Relaxed structures: InGa3As4

One point defect at a time was put into InGa3As4: Ga vacancy (site 2 of 3); In-on-As antisite (site 2 of 4); In vacancy. The perfect cell has 32 atoms. Its lattice was held, and the atoms relaxed.

InGa3As4 (P3m1), relaxed in r2SCAN+D3(BJ) (our DFT code):
{"group": "P3m1", "cell": {"a": 4.049, "c": 13.408}, "sites": [["As", "1a", 0, 0, 0.4245], ["As", "1a", 0, 0, 0.9404], ["As", "1c", "2/3", "1/3", 0.1833], ["As", "1c", "2/3", "1/3", 0.6976], ["Ga", "1a", 0, 0, 0.2428], ["Ga", "1a", 0, 0, 0.7573], ["Ga", "1c", "2/3", "1/3", 0.0002], ["In", "1c", "2/3", "1/3", 0.5018]]}

InGa3As4 (P3m1), relaxed in LDA (CP2K):
{"group": "P3m1", "cell": {"a": 4.035, "c": 13.358}, "sites": [["As", "1a", 0, 0, 0.0597], ["As", "1a", 0, 0, 0.5752], ["As", "1c", "2/3", "1/3", 0.3023], ["As", "1c", "2/3", "1/3", 0.8166], ["Ga", "1a", 0, 0, 0.2431], ["Ga", "1a", 0, 0, 0.7574], ["Ga", "1c", "2/3", "1/3", 0.9999], ["In", "1c", "2/3", "1/3", 0.4978]]}

A neutral Ga vacancy (site 2 of 3) in InGa3As4 (P3m1), 32-atom cell, relaxed in r2SCAN (our DFT code):
{"group": "P3m1", "cell": {"a": 8.14, "c": 13.47}, "sites": [["As", "1a", 0, 0, 0.2992], ["As", "1a", 0, 0, 0.8331], ["As", "1c", "2/3", "1/3", 0.0578], ["As", "1c", "2/3", "1/3", 0.5768], ["As", "3d", 0.0005, 0.5002, 0.301], ["As", "3d", 0.0013, 0.5007, 0.817], ["As", "3d", 0.1611, 0.3222, 0.0556], ["As", "3d", 0.1656, 0.3313, 0.577], ["Ga", "1c", "2/3", "1/3", 0.2411], ["Ga", "1c", "2/3", "1/3", 0.7606], ["Ga", "3d", 0.0045, 0.5022, 0.0014], ["Ga", "3d", 0.1617, 0.3233, 0.7615], ["Ga", "3d", 0.1675, 0.335, 0.2373], ["In", "1a", 0, 0, 0.4945], ["In", "3d", 0.0006, 0.5003, 0.4975]]}

A neutral Ga vacancy (site 2 of 3) in InGa3As4 (P3m1), 32-atom cell, relaxed in PBEsol (our DFT code):
{"group": "P3m1", "cell": {"a": 8.126, "c": 13.449}, "sites": [["As", "1a", 0, 0, 0.2988], ["As", "1a", 0, 0, 0.8402], ["As", "1c", "2/3", "1/3", 0.0572], ["As", "1c", "2/3", "1/3", 0.5766], ["As", "3d", 0.0013, 0.5006, 0.3001], ["As", "3d", 0.0016, 0.5008, 0.8174], ["As", "3d", 0.1562, 0.3124, 0.0533], ["As", "3d", 0.1654, 0.3308, 0.5774], ["Ga", "1c", "2/3", "1/3", 0.2409], ["Ga", "1c", "2/3", "1/3", 0.7613], ["Ga", "3d", 0.0066, 0.5033, 0.0026], ["Ga", "3d", 0.1603, 0.3205, 0.7625], ["Ga", "3d", 0.1672, 0.3344, 0.2358], ["In", "1a", 0, 0, 0.4941], ["In", "3d", 0.001, 0.5005, 0.4971]]}

A neutral Ga vacancy (site 2 of 3) in InGa3As4 (P3m1), 32-atom cell, relaxed in r2SCAN+D3(BJ) (our DFT code):
{"group": "P3m1", "cell": {"a": 8.097, "c": 13.408}, "sites": [["As", "1a", 0, 0, 0.2992], ["As", "1a", 0, 0, 0.8353], ["As", "1c", "2/3", "1/3", 0.0578], ["As", "1c", "2/3", "1/3", 0.5767], ["As", "3d", 0.0008, 0.5004, 0.3007], ["As", "3d", 0.0012, 0.5006, 0.8172], ["As", "3d", 0.1595, 0.319, 0.0548], ["As", "3d", 0.1656, 0.3311, 0.5775], ["Ga", "1c", "2/3", "1/3", 0.2411], ["Ga", "1c", "2/3", "1/3", 0.7605], ["Ga", "3d", 0.0048, 0.5024, 0.0017], ["Ga", "3d", 0.1614, 0.3229, 0.762], ["Ga", "3d", 0.1673, 0.3345, 0.2367], ["In", "1a", 0, 0, 0.4944], ["In", "3d", 0.0009, 0.5005, 0.4972]]}

A neutral Ga vacancy (site 2 of 3) in InGa3As4 (P3m1), 32-atom cell, relaxed in LDA (CP2K):
{"group": "P3m1", "cell": {"a": 8.07, "c": 13.358}, "sites": [["As", "1a", 0, 0, 0.299], ["As", "1a", 0, 0, 0.8415], ["As", "1c", "2/3", "1/3", 0.0572], ["As", "1c", "2/3", "1/3", 0.5765], ["As", "3d", 0.0015, 0.5007, 0.2999], ["As", "3d", 0.0015, 0.5008, 0.8176], ["As", "3d", 0.1551, 0.3102, 0.0527], ["As", "3d", 0.1655, 0.3309, 0.5776], ["Ga", "1c", "2/3", "1/3", 0.2408], ["Ga", "1c", "2/3", "1/3", 0.7612], ["Ga", "3d", 0.0068, 0.5034, 0.0029], ["Ga", "3d", 0.1603, 0.3206, 0.7628], ["Ga", "3d", 0.1669, 0.3339, 0.2355], ["In", "1a", 0, 0, 0.4943], ["In", "3d", 0.0012, 0.5006, 0.4969]]}

A neutral In-on-As antisite (site 2 of 4) in InGa3As4 (P3m1), 32-atom cell, relaxed in r2SCAN (our DFT code):
{"group": "P3m1", "cell": {"a": 8.14, "c": 13.47}, "sites": [["As", "1a", 0, 0, 0.0587], ["As", "1b", "1/3", "2/3", 0.306], ["As", "1b", "1/3", "2/3", 0.8134], ["As", "3d", 0.0041, 0.5021, 0.0596], ["As", "3d", 0.3369, 0.1684, 0.8224], ["As", "3d", 0.337, 0.1685, 0.2956], ["As", "3d", 0.5023, 0.0047, 0.5756], ["Ga", "1a", 0, 0, 0.2409], ["Ga", "1a", 0, 0, 0.7722], ["Ga", "1b", "1/3", "2/3", 0.996], ["Ga", "3d", 0.005, 0.5025, 0.2404], ["Ga", "3d", 0.337, 0.1685, 0.0033], ["Ga", "3d", 0.5016, 0.0032, 0.7589], ["In", "1a", 0, 0, 0.5875], ["In", "1b", "1/3", "2/3", 0.5026], ["In", "3d", 0.3379, 0.1689, 0.4879]]}

A neutral In-on-As antisite (site 2 of 4) in InGa3As4 (P3m1), 32-atom cell, relaxed in PBEsol (our DFT code):
{"group": "P3m1", "cell": {"a": 8.126, "c": 13.449}, "sites": [["As", "1b", "1/3", "2/3", 0.0583], ["As", "1c", "2/3", "1/3", 0.3069], ["As", "1c", "2/3", "1/3", 0.8127], ["As", "3d", 0.1647, 0.3295, 0.8224], ["As", "3d", 0.1648, 0.3295, 0.2952], ["As", "3d", 0.3278, 0.1639, 0.5753], ["As", "3d", 0.338, 0.169, 0.0596], ["Ga", "1b", "1/3", "2/3", 0.2408], ["Ga", "1b", "1/3", "2/3", 0.7734], ["Ga", "1c", "2/3", "1/3", 0.9955], ["Ga", "3d", 0.1647, 0.3293, 0.0036], ["Ga", "3d", 0.33, 0.165, 0.7587], ["Ga", "3d", 0.3392, 0.1696, 0.2407], ["In", "1b", "1/3", "2/3", 0.5885], ["In", "1c", "2/3", "1/3", 0.5034], ["In", "3d", 0.1648, 0.3296, 0.4873]]}

A neutral In-on-As antisite (site 2 of 4) in InGa3As4 (P3m1), 32-atom cell, relaxed in r2SCAN+D3(BJ) (our DFT code):
{"group": "P3m1", "cell": {"a": 8.097, "c": 13.408}, "sites": [["As", "1b", "1/3", "2/3", 0.0585], ["As", "1c", "2/3", "1/3", 0.3062], ["As", "1c", "2/3", "1/3", 0.8132], ["As", "3d", 0.1648, 0.3295, 0.8224], ["As", "3d", 0.1649, 0.3297, 0.2954], ["As", "3d", 0.3281, 0.1641, 0.5756], ["As", "3d", 0.3377, 0.1688, 0.0596], ["Ga", "1b", "1/3", "2/3", 0.2407], ["Ga", "1b", "1/3", "2/3", 0.773], ["Ga", "1c", "2/3", "1/3", 0.9958], ["Ga", "3d", 0.1648, 0.3296, 0.0034], ["Ga", "3d", 0.3301, 0.1651, 0.7588], ["Ga", "3d", 0.3386, 0.1693, 0.2404], ["In", "1b", "1/3", "2/3", 0.5883], ["In", "1c", "2/3", "1/3", 0.5028], ["In", "3d", 0.1649, 0.3298, 0.4876]]}

A neutral In-on-As antisite (site 2 of 4) in InGa3As4 (P3m1), 32-atom cell, relaxed in LDA (CP2K):
{"group": "P3m1", "cell": {"a": 8.07, "c": 13.358}, "sites": [["As", "1a", 0, 0, 0.0584], ["As", "1b", "1/3", "2/3", 0.3068], ["As", "1b", "1/3", "2/3", 0.8129], ["As", "3d", 0.0045, 0.5022, 0.0597], ["As", "3d", 0.3369, 0.1684, 0.8222], ["As", "3d", 0.337, 0.1685, 0.2954], ["As", "3d", 0.5027, 0.0054, 0.5753], ["Ga", "1a", 0, 0, 0.2409], ["Ga", "1a", 0, 0, 0.7727], ["Ga", "1b", "1/3", "2/3", 0.9957], ["Ga", "3d", 0.0057, 0.5028, 0.2408], ["Ga", "3d", 0.3372, 0.1686, 0.0035], ["Ga", "3d", 0.5016, 0.0033, 0.7587], ["In", "1a", 0, 0, 0.5881], ["In", "1b", "1/3", "2/3", 0.5031], ["In", "3d", 0.3365, 0.1683, 0.4876]]}

A neutral In vacancy in InGa3As4 (P3m1), 32-atom cell, relaxed in r2SCAN (our DFT code):
{"group": "P3m1", "cell": {"a": 8.14, "c": 13.47}, "sites": [["As", "1a", 0, 0, 0.3167], ["As", "1a", 0, 0, 0.817], ["As", "1c", "2/3", "1/3", 0.0608], ["As", "1c", "2/3", "1/3", 0.5737], ["As", "3d", 0.0022, 0.5011, 0.8136], ["As", "3d", 0.0023, 0.5011, 0.305], ["As", "3d", 0.1406, 0.2811, 0.5679], ["As", "3d", 0.1663, 0.3326, 0.0605], ["Ga", "1a", 0, 0, 0.9998], ["Ga", "1c", "2/3", "1/3", 0.2471], ["Ga", "1c", "2/3", "1/3", 0.7559], ["Ga", "3d", 0.0004, 0.5002, 0.9986], ["Ga", "3d", 0.1619, 0.3238, 0.2466], ["Ga", "3d", 0.1652, 0.3304, 0.7494], ["In", "3d", 0.0126, 0.5063, 0.5047]]}

A neutral In vacancy in InGa3As4 (P3m1), 32-atom cell, relaxed in PBEsol (our DFT code):
{"group": "P3m1", "cell": {"a": 8.126, "c": 13.449}, "sites": [["As", "1a", 0, 0, 0.3217], ["As", "1a", 0, 0, 0.817], ["As", "1c", "2/3", "1/3", 0.061], ["As", "1c", "2/3", "1/3", 0.5733], ["As", "3d", 0.0028, 0.5014, 0.3055], ["As", "3d", 0.0031, 0.5016, 0.8128], ["As", "3d", 0.1356, 0.2713, 0.5657], ["As", "3d", 0.1662, 0.3325, 0.061], ["Ga", "1a", 0, 0, 0.0002], ["Ga", "1c", "2/3", "1/3", 0.248], ["Ga", "1c", "2/3", "1/3", 0.756], ["Ga", "3d", 0.0005, 0.5003, 0.9984], ["Ga", "3d", 0.1611, 0.3221, 0.2476], ["Ga", "3d", 0.1646, 0.3292, 0.7479], ["In", "3d", 0.0155, 0.5078, 0.5054]]}

A neutral In vacancy in InGa3As4 (P3m1), 32-atom cell, relaxed in r2SCAN+D3(BJ) (our DFT code):
{"group": "P3m1", "cell": {"a": 8.097, "c": 13.408}, "sites": [["As", "1a", 0, 0, 0.3183], ["As", "1a", 0, 0, 0.8172], ["As", "1c", "2/3", "1/3", 0.0608], ["As", "1c", "2/3", "1/3", 0.5738], ["As", "3d", 0.0023, 0.5012, 0.3051], ["As", "3d", 0.0026, 0.5013, 0.8134], ["As", "3d", 0.1388, 0.2776, 0.5671], ["As", "3d", 0.1663, 0.3326, 0.0608], ["Ga", "1a", 0, 0, 0.0001], ["Ga", "1c", "2/3", "1/3", 0.2472], ["Ga", "1c", "2/3", "1/3", 0.756], ["Ga", "3d", 0.0005, 0.5003, 0.9986], ["Ga", "3d", 0.1617, 0.3234, 0.247], ["Ga", "3d", 0.165, 0.3299, 0.7489], ["In", "3d", 0.0135, 0.5068, 0.5047]]}

A neutral In vacancy in InGa3As4 (P3m1), 32-atom cell, relaxed in LDA (CP2K):
{"group": "P3m1", "cell": {"a": 8.07, "c": 13.358}, "sites": [["As", "1a", 0, 0, 0.3228], ["As", "1a", 0, 0, 0.817], ["As", "1c", "2/3", "1/3", 0.0609], ["As", "1c", "2/3", "1/3", 0.5733], ["As", "3d", 0.0028, 0.5014, 0.3056], ["As", "3d", 0.0033, 0.5017, 0.8126], ["As", "3d", 0.1347, 0.2695, 0.5653], ["As", "3d", 0.1662, 0.3324, 0.0612], ["Ga", "1a", 0, 0, 0.0003], ["Ga", "1c", "2/3", "1/3", 0.248], ["Ga", "1c", "2/3", "1/3", 0.7561], ["Ga", "3d", 0.0006, 0.5003, 0.9984], ["Ga", "3d", 0.161, 0.322, 0.2478], ["Ga", "3d", 0.1645, 0.329, 0.7476], ["In", "3d", 0.0159, 0.5079, 0.5053]]}
